Computed properties of NbMo5CN5 (Pm)

This crystal was modelled from NbW5CN5 (Pm; itself made from WN by substitution) by replacing W by Mo.

We optimised the atoms and lattice with plane-wave r2SCAN in our DFT code, keeping the symmetry. For comparison we relaxed it with the hybrid HSE06 (our DFT code), PBEsol (our DFT code) and the machine-learned potential PET-MAD-S 1.6.

Computing times, on virtual CPUs of a shared AMD EPYC server
Method | k-points | One run
r2SCAN (our DFT code) | 7×12×4 | 1.9 min on 1 CPU
r2SCAN (VASP) | 7×12×4 | not given
PBEsol (our DFT code) | 7×12×4 | 87 s on 1 CPU
MS-B86bl (VASP) | 7×12×4 | not given
r2SCAN+SOC (our DFT code) | 7×12×4 | 2.4 min on 2 CPUs
HSE06 (our DFT code) | 7×11×4 | 75 s on 6 CPUs
PET-MAD-S 1.6 | n/a | under 1 s on 1 CPU
One run is the wall time to compute the 12-atom cell from scratch, at fixed geometry with those k-points, plus any analysis of its bands, orbitals and charges, which differs between methods.

The formation energy's elemental references include diamond-cubic C. HSE06 tends to make a metal's bands too wide and its moments too large, so a GGA is often nearer to measurement. The density of states is a broadened average over interpolated bands, and can be 20% or more from the value at the Fermi level itself.

The crystal is monoclinic (Pm). Its primitive cell in POSCAR format:
NbMo5CN5
1.0
5.0048 0 -0.0008
0 2.8894 0
-0.0014 0 8.4988
C N Nb Mo
1 5 1 5
Direct
0.8379 0.5 0.6637
0.8327 0.5 0.0018
0.8331 0.5 0.3327
0.3328 0 0.0038
0.3335 0 0.3337
0.3324 0 0.6642
0.499 0.5 0.8334
0.9955 0 0.1665
0.9988 0 0.5
0.9986 0 0.8317
0.5016 0.5 0.1687
0.5042 0.5 0.4998

At 0 K, PET-MAD-S 1.6 finds no imaginary vibration in a supercell of 48 atoms.

Property | Method and value
Formation energy (eV/atom) | r2SCAN gives −0.552, HSE06 gives −0.441, PBEsol gives −0.616, PET-MAD-S 1.6 gives −0.546
Volume per atom (Å³) | r2SCAN gives 10.24, HSE06 gives 10.02, PBEsol gives 10.06, PET-MAD-S 1.6 gives 10.30
Bulk modulus (GPa) | PET-MAD-S 1.6 gives 253
Density of states within 0.4 eV of E_F (states/eV per atom) | r2SCAN gives 0.43, HSE06 gives 0.35, PBEsol gives 0.43

It has no band gap in r2SCAN, and the states at the Fermi level are mainly Mo d. It has none in HSE06 either.